Crystal record: Cd4HgSTe4 (R3m)

This crystal was built from Cd4ZnSTe4 (R3m; itself made from CdTe by substitution) by replacing Zn by Hg.

The geometry is from r2SCAN (our DFT code, 500 eV cutoff) under symmetry constraints. Single-point runs followed with G0W0@r2SCAN (VASP). Values from PBEsol (our DFT code) and r2SCAN+SOC (our DFT code) follow a separate relaxation.

Computing times, on virtual CPUs of a shared AMD EPYC server
Method | k-points | One run
r2SCAN (our DFT code) | 6×6×6 | 3.3 min on 1 CPU
PBEsol (our DFT code) | 6×6×6 | 1.9 min on 1 CPU
OFR2 (VASP) | 6×6×6 | not given
r2SCAN+SOC (our DFT code) | 6×6×6 | 2.2 min on 12 CPUs
HISS (our DFT code) | 4×4×4 | 2.6 min on 4 CPUs
HSE06 (our DFT code) | 4×4×4 | 2.6 min on 4 CPUs
G0W0@r2SCAN (VASP) | 3×3×3 | not given
One run is the wall time to compute the 10-atom cell from scratch, at fixed geometry with those k-points, plus any analysis of its bands, orbitals and charges, which differs between methods. Semilocal runs correct the energies, forces and stresses of HISS (our DFT code) and HSE06 (our DFT code) for a coarse k-mesh, and a single run's time leaves them out.

The G0W0@r2SCAN gap is rough, as its basis and k-mesh aren't fully converged. The formation energy's elemental references include the S8 molecule.

The crystal is trigonal, R3m (No. 160, hexagonal axes), with a = 4.548 Å, c = 55.627 Å. Its sites are S 3a (0, 0, 0.5492); Hg 3a (0, 0, 0.8023); Cd 3a (0, 0, 0.9975), 3a (0, 0, 0.5950), 3a (0, 0, 0.2050), 3a (0, 0, 0.4000); Te 3a (0, 0, 0.9466), 3a (0, 0, 0.1540), 3a (0, 0, 0.7514), 3a (0, 0, 0.3491). Hg has 4 Te at 2.82 to 2.83 Å.

Band gap (eV): r2SCAN gives 0.31, G0W0@r2SCAN gives 0.66, PBEsol gives 0.00, r2SCAN+SOC gives 0.07
Formation energy (eV/atom): r2SCAN gives −0.511, PBEsol gives −0.355
Volume per atom (Å³): r2SCAN gives 33.21, PBEsol gives 32.24, r2SCAN+SOC gives 33.13
Bulk modulus (GPa): r2SCAN gives 43, PBEsol gives 44
Harmonic-mean electron mass (m_e): r2SCAN gives 0.051
Harmonic-mean hole mass (m_e): r2SCAN gives 0.12

In r2SCAN the valence edge is mainly Te p. The hybrid HISS in our DFT code disagrees on the band gap, giving 1.05 eV.

At 0 K, PBEsol finds no imaginary vibration at the zone centre, though the machine-learned potential PET-OMAD-S finds a vibration that is very soft or unstable.